Relaxed structures: BaSnS3

In BaSnS3, every Ba atom was replaced by Sr or Pb. Each began in the structure of BaSnS3, and the atoms and the lattice relaxed within its symmetry.

BaSnS3 (C2/m), relaxed in HSE06 (our DFT code):
{"group": "C2/m", "cell": {"a": 11.831, "b": 6.946, "c": 6.507, "beta": 101.66}, "sites": [["Ba", "4i", 0.1673, 0.5, 0.7219], ["S", "4i", 0.1702, 0, 0.831], ["S", "8j", 0.0856, 0.2464, 0.2931], ["Sn", "2a", 0, 0, 0], ["Sn", "2c", 0, 0, 0.5]]}

BaSnS3 (C2/m), relaxed in AM05 (VASP):
{"group": "C2/m", "cell": {"a": 11.655, "b": 6.885, "c": 6.505, "beta": 101.68}, "sites": [["Ba", "4i", 0.167, 0.5, 0.7213], ["S", "4i", 0.1736, 0, 0.8314], ["S", "8j", 0.0874, 0.2499, 0.2937], ["Sn", "2a", 0, 0, 0], ["Sn", "2c", 0, 0, 0.5]]}

BaSnS3 (C2/m), relaxed in HSEsol (our DFT code):
{"group": "C2/m", "cell": {"a": 11.622, "b": 6.842, "c": 6.45, "beta": 101.51}, "sites": [["Ba", "4i", 0.1662, 0.5, 0.7231], ["S", "4i", 0.1722, 0, 0.8295], ["S", "8j", 0.0871, 0.2488, 0.2926], ["Sn", "2a", 0, 0, 0], ["Sn", "2c", 0, 0, 0.5]]}

BaSnS3 (C2/m), relaxed in vdW-DF-cx (SIESTA):
{"group": "C2/m", "cell": {"a": 11.491, "b": 6.842, "c": 6.575, "beta": 100.65}, "sites": [["Ba", "4i", 0.1634, 0.5, 0.7279], ["S", "4i", 0.1785, 0, 0.8279], ["S", "8j", 0.0914, 0.2557, 0.2928], ["Sn", "2a", 0, 0, 0], ["Sn", "2c", 0, 0, 0.5]]}

SrSnS3 (C2/m), unstable to distortion according to a learned potential, relaxed in PBEsol (our DFT code):
{"group": "C2/m", "cell": {"a": 11.057, "b": 6.761, "c": 6.526, "beta": 103.56}, "sites": [["S", "4i", 0.1846, 0, 0.8474], ["S", "8j", 0.092, 0.255, 0.3023], ["Sn", "2a", 0, 0, 0], ["Sn", "2c", 0, 0, 0.5], ["Sr", "4i", 0.1674, 0.5, 0.7119]]}

SrSnS3 (C2/m), unstable to distortion according to a learned potential, relaxed in r2SCAN (our DFT code):
{"group": "C2/m", "cell": {"a": 11.357, "b": 6.864, "c": 6.539, "beta": 103.82}, "sites": [["S", "4i", 0.1797, 0, 0.8484], ["S", "8j", 0.0896, 0.2506, 0.3025], ["Sn", "2a", 0, 0, 0], ["Sn", "2c", 0, 0, 0.5], ["Sr", "4i", 0.1695, 0.5, 0.71]]}

SrSnS3 (C2/m), unstable to distortion according to a learned potential, relaxed in AM05 (VASP):
{"group": "C2/m", "cell": {"a": 11.197, "b": 6.81, "c": 6.526, "beta": 103.62}, "sites": [["S", "4i", 0.182, 0, 0.8476], ["S", "8j", 0.0908, 0.2527, 0.3024], ["Sn", "2a", 0, 0, 0], ["Sn", "2c", 0, 0, 0.5], ["Sr", "4i", 0.1695, 0.5, 0.7101]]}

SrSnS3 (C2/m), unstable to distortion according to a learned potential, relaxed in HSEsol (our DFT code):
{"group": "C2/m", "cell": {"a": 11.162, "b": 6.762, "c": 6.476, "beta": 103.71}, "sites": [["S", "4i", 0.1806, 0, 0.8474], ["S", "8j", 0.0904, 0.2517, 0.3021], ["Sn", "2a", 0, 0, 0], ["Sn", "2c", 0, 0, 0.5], ["Sr", "4i", 0.1686, 0.5, 0.7108]]}

SrSnS3 (C2/m), unstable to distortion according to a learned potential, relaxed in vdW-DF-cx (SIESTA):
{"group": "C2/m", "cell": {"a": 10.996, "b": 6.766, "c": 6.628, "beta": 103.08}, "sites": [["S", "4i", 0.188, 0, 0.846], ["S", "8j", 0.0944, 0.2583, 0.3027], ["Sn", "2a", 0, 0, 0], ["Sn", "2c", 0, 0, 0.5], ["Sr", "4i", 0.164, 0.5, 0.7175]]}

PbSnS3 (C2/m), unstable to distortion according to a learned potential, relaxed in PBEsol (our DFT code):
{"group": "C2/m", "cell": {"a": 11.368, "b": 6.784, "c": 6.503, "beta": 103.95}, "sites": [["Pb", "4i", 0.1991, 0.5, 0.6923], ["S", "4i", 0.1776, 0, 0.8443], ["S", "8j", 0.1004, 0.2487, 0.3052], ["Sn", "2a", 0, 0, 0], ["Sn", "2c", 0, 0, 0.5]]}

PbSnS3 (C2/m), unstable to distortion according to a learned potential, relaxed in r2SCAN (our DFT code):
{"group": "C2/m", "cell": {"a": 11.694, "b": 6.958, "c": 6.533, "beta": 104.24}, "sites": [["Pb", "4i", 0.2052, 0.5, 0.6885], ["S", "4i", 0.1714, 0, 0.8446], ["S", "8j", 0.0991, 0.2418, 0.3066], ["Sn", "2a", 0, 0, 0], ["Sn", "2c", 0, 0, 0.5]]}

PbSnS3 (C2/m), unstable to distortion according to a learned potential, relaxed in AM05 (VASP):
{"group": "C2/m", "cell": {"a": 11.63, "b": 6.886, "c": 6.509, "beta": 104.44}, "sites": [["Pb", "4i", 0.2067, 0.5, 0.6885], ["S", "4i", 0.1728, 0, 0.8453], ["S", "8j", 0.0994, 0.2445, 0.3069], ["Sn", "2a", 0, 0, 0], ["Sn", "2c", 0, 0, 0.5]]}

PbSnS3 (C2/m), unstable to distortion according to a learned potential, relaxed in HSEsol (our DFT code):
{"group": "C2/m", "cell": {"a": 11.472, "b": 6.813, "c": 6.464, "beta": 104.15}, "sites": [["Pb", "4i", 0.203, 0.5, 0.6905], ["S", "4i", 0.1732, 0, 0.8441], ["S", "8j", 0.0994, 0.2442, 0.306], ["Sn", "2a", 0, 0, 0], ["Sn", "2c", 0, 0, 0.5]]}

PbSnS3 (C2/m), unstable to distortion according to a learned potential, relaxed in vdW-DF-cx (SIESTA):
{"group": "C2/m", "cell": {"a": 11.098, "b": 6.751, "c": 6.603, "beta": 103.1}, "sites": [["Pb", "4i", 0.1844, 0.5, 0.7042], ["S", "4i", 0.1857, 0, 0.8444], ["S", "8j", 0.1011, 0.2547, 0.3038], ["Sn", "2a", 0, 0, 0], ["Sn", "2c", 0, 0, 0.5]]}

PbSnS3 (C2/m), held on the lattice of BaSnS3, relaxed in HSE06 (our DFT code):
{"group": "C2/m", "cell": {"a": 11.832, "b": 6.946, "c": 6.506, "beta": 101.67}, "sites": [["Pb", "4i", 0.2136, 0.5, 0.7007], ["S", "4i", 0.1678, 0, 0.8378], ["S", "8j", 0.0979, 0.2409, 0.304], ["Sn", "2a", 0, 0, 0], ["Sn", "2c", 0, 0, 0.5]]}

PbSnS3 (C2/m), held on the lattice of BaSnS3, relaxed in PBEsol (our DFT code):
{"group": "C2/m", "cell": {"a": 11.533, "b": 6.834, "c": 6.497, "beta": 101.49}, "sites": [["Pb", "4i", 0.2047, 0.5, 0.6964], ["S", "4i", 0.1738, 0, 0.8371], ["S", "8j", 0.1009, 0.2474, 0.3043], ["Sn", "2a", 0, 0, 0], ["Sn", "2c", 0, 0, 0.5]]}

PbSnS3 (C2/m), held on the lattice of BaSnS3, relaxed in r2SCAN (our DFT code):
{"group": "C2/m", "cell": {"a": 11.836, "b": 6.955, "c": 6.509, "beta": 101.4}, "sites": [["Pb", "4i", 0.2117, 0.5, 0.701], ["S", "4i", 0.1688, 0, 0.8362], ["S", "8j", 0.0985, 0.2423, 0.3032], ["Sn", "2a", 0, 0, 0], ["Sn", "2c", 0, 0, 0.5]]}

PbSnS3 (C2/m), held on the lattice of BaSnS3, relaxed in AM05 (VASP):
{"group": "C2/m", "cell": {"a": 11.656, "b": 6.885, "c": 6.504, "beta": 101.69}, "sites": [["Pb", "4i", 0.2096, 0.5, 0.6967], ["S", "4i", 0.1713, 0, 0.8377], ["S", "8j", 0.0998, 0.2449, 0.3047], ["Sn", "2a", 0, 0, 0], ["Sn", "2c", 0, 0, 0.5]]}

PbSnS3 (C2/m), held on the lattice of BaSnS3, relaxed in HSEsol (our DFT code):
{"group": "C2/m", "cell": {"a": 11.624, "b": 6.842, "c": 6.45, "beta": 101.51}, "sites": [["Pb", "4i", 0.209, 0.5, 0.6986], ["S", "4i", 0.17, 0, 0.8365], ["S", "8j", 0.0993, 0.2436, 0.3039], ["Sn", "2a", 0, 0, 0], ["Sn", "2c", 0, 0, 0.5]]}

PbSnS3 (C2/m), held on the lattice of BaSnS3, relaxed in vdW-DF-cx (SIESTA):
{"group": "C2/m", "cell": {"a": 11.492, "b": 6.842, "c": 6.574, "beta": 100.65}, "sites": [["Pb", "4i", 0.1962, 0.5, 0.7031], ["S", "4i", 0.178, 0, 0.8351], ["S", "8j", 0.102, 0.2517, 0.3029], ["Sn", "2a", 0, 0, 0], ["Sn", "2c", 0, 0, 0.5]]}
